Relaxed structures: MoRh

One point defect at a time was put into strained MoRh: Rh vacancy; Rh-on-Mo antisite. The perfect cell has 32 atoms. Its lattice was held, and the atoms relaxed.

MoRh (R-3m), under -1% of biaxial strain in the (0001) plane ({111} on the underlying cubic axes), relaxed in PBEsol (GPAW):
{"group": "R-3m", "cell": {"a": 2.694, "c": 13.528}, "sites": [["Mo", "3b", 0, 0, 0.5], ["Rh", "3a", 0, 0, 0]]}

A neutral Rh vacancy in MoRh (R-3m), under -1% of biaxial strain in the (0001) plane ({111} on the underlying cubic axes), 32-atom cell, relaxed in PBEsol (GPAW):
{"group": "R-3m", "cell": {"a": 10.776, "c": 13.528}, "sites": [["Mo", "3b", 0, 0, 0.5], ["Mo", "9d", 0, 0.5, 0.5], ["Mo", "18g", 0, 0.249, 0.5], ["Mo", "18h", 0.0831, 0.1662, 0.1645], ["Rh", "9e", 0, 0.5, 0], ["Rh", "18f", 0, 0.2486, 0], ["Rh", "18h", 0.0838, 0.1677, 0.6666]]}

A neutral Rh-on-Mo antisite in MoRh (R-3m), under -1% of biaxial strain in the (0001) plane ({111} on the underlying cubic axes), 32-atom cell, relaxed in PBEsol (GPAW):
{"group": "R-3m", "cell": {"a": 10.776, "c": 13.528}, "sites": [["Mo", "9d", 0, 0.5, 0.5], ["Mo", "18g", 0, 0.2485, 0.5], ["Mo", "18h", 0.0847, 0.1695, 0.1667], ["Rh", "3a", 0, 0, 0], ["Rh", "3b", 0, 0, 0.5], ["Rh", "9e", 0, 0.5, 0], ["Rh", "18f", 0, 0.2508, 0], ["Rh", "18h", 0.083, 0.166, 0.6666]]}
